Relaxed structures: Ta3Ru2

Biaxial strain was applied to Ta3Ru2 in the (100) plane. Positive strain is tensile. The atoms and the rest of the lattice relaxed, so that the only stress is the imposed one.

Ta3Ru2 (P4/mmm), unstable to distortion according to a learned potential, relaxed in PBEsol (VASP):
{"group": "P4/mmm", "cell": {"a": 3.185, "c": 15.68}, "sites": [["Ru", "2h", 0.5, 0.5, 0.2085], ["Ru", "2h", 0.5, 0.5, 0.4026], ["Ta", "1b", 0, 0, 0.5], ["Ta", "1c", 0.5, 0.5, 0], ["Ta", "2g", 0, 0, 0.1048], ["Ta", "2g", 0, 0, 0.3051]]}

Ta3Ru2 (P4/mmm), -1% biaxial strain in the (100) plane, relaxed in PBEsol (VASP):
{"group": "Pmmm", "cell": {"a": 3.153, "b": 3.248, "c": 15.523}, "sites": [["Ru", "2t", 0.5, 0.5, 0.2083], ["Ru", "2t", 0.5, 0.5, 0.4025], ["Ta", "1c", 0, 0, 0.5], ["Ta", "1f", 0.5, 0.5, 0], ["Ta", "2q", 0, 0, 0.105], ["Ta", "2q", 0, 0, 0.3048]]}

Ta3Ru2 (P4/mmm), -0.5% biaxial strain in the (100) plane, relaxed in PBEsol (VASP):
{"group": "Pmmm", "cell": {"a": 3.169, "b": 3.218, "c": 15.601}, "sites": [["Ru", "2t", 0.5, 0.5, 0.2085], ["Ru", "2t", 0.5, 0.5, 0.4025], ["Ta", "1c", 0, 0, 0.5], ["Ta", "1f", 0.5, 0.5, 0], ["Ta", "2q", 0, 0, 0.1049], ["Ta", "2q", 0, 0, 0.305]]}

Ta3Ru2 (P4/mmm), +0.5% biaxial strain in the (100) plane, relaxed in PBEsol (VASP):
{"group": "Pmmm", "cell": {"a": 3.154, "b": 3.201, "c": 15.758}, "sites": [["Ru", "2t", 0.5, 0.5, 0.2084], ["Ru", "2t", 0.5, 0.5, 0.4025], ["Ta", "1c", 0, 0, 0.5], ["Ta", "1f", 0.5, 0.5, 0], ["Ta", "2q", 0, 0, 0.1049], ["Ta", "2q", 0, 0, 0.305]]}

Ta3Ru2 (P4/mmm), +1% biaxial strain in the (100) plane, relaxed in PBEsol (VASP):
{"group": "Pmmm", "cell": {"a": 3.127, "b": 3.217, "c": 15.837}, "sites": [["Ru", "2t", 0.5, 0.5, 0.2083], ["Ru", "2t", 0.5, 0.5, 0.4023], ["Ta", "1c", 0, 0, 0.5], ["Ta", "1f", 0.5, 0.5, 0], ["Ta", "2q", 0, 0, 0.1052], ["Ta", "2q", 0, 0, 0.3051]]}

Ta3Ru2 (P4/mmm), +1% biaxial strain in the (100) plane, other dimensions held, relaxed in PBEsol (VASP):
{"group": "Pmmm", "cell": {"a": 3.185, "b": 3.217, "c": 15.837}, "sites": [["Ru", "2t", 0.5, 0.5, 0.2089], ["Ru", "2t", 0.5, 0.5, 0.4026], ["Ta", "1c", 0, 0, 0.5], ["Ta", "1f", 0.5, 0.5, 0], ["Ta", "2q", 0, 0, 0.105], ["Ta", "2q", 0, 0, 0.3052]]}
